Tetragonal Y6GaC2Pb from first principles

Y6GaC2Pb was derived from Y6GaB2Pb (P4/mmm; itself made from Y3GaC by substitution) by replacing B by C.

LDA: plane-wave DFT (Quantum ESPRESSO), gave the structure
PET-OMAD-S: machine-learned potential, relaxed for itself

Computing times, on virtual CPUs of a shared server
Method | k-points | One run
LDA (Quantum ESPRESSO) | 7×7×3 | 2.3 min on 8 CPUs
TPSS (VASP) | 7×7×3 | not given
PET-OMAD-S | n/a | under 1 s on 1 CPU
One run is the wall time to compute the 10-atom cell from scratch, at fixed geometry with those k-points, plus any analysis of its bands, orbitals and charges, which differs between methods.

The density of states is a broadened average over interpolated bands, and can be 20% or more from the value at the Fermi level itself. The formation energy's elemental references include diamond-cubic C.

The crystal is tetragonal (P4/mmm). Its primitive cell in POSCAR format:
Y6GaC2Pb
1.0
4.7861 0 0
0 4.7861 0
0 0 9.5693
C Ga Y Pb
2 1 6 1
Direct
0.5 0.5 0.2501
0.5 0.5 0.7499
0 0 0
0 0.5 0.2417
0.5 0 0.2417
0.5 0.5 0
0 0.5 0.7583
0.5 0 0.7583
0.5 0.5 0.5
0 0 0.5

Formation energy (eV/atom): LDA gives −0.610, PET-OMAD-S gives −0.603
Volume per atom (Å³): LDA gives 21.92, PET-OMAD-S gives 22.55
Bulk modulus (GPa): PET-OMAD-S gives 78
Density of states within 0.4 eV of E_F (states/eV per atom): LDA gives 0.30

It has no band gap in LDA, and the states at the Fermi level are mainly Y d.

At 0 K, PET-OMAD-S finds no imaginary vibration in a supercell of 40 atoms.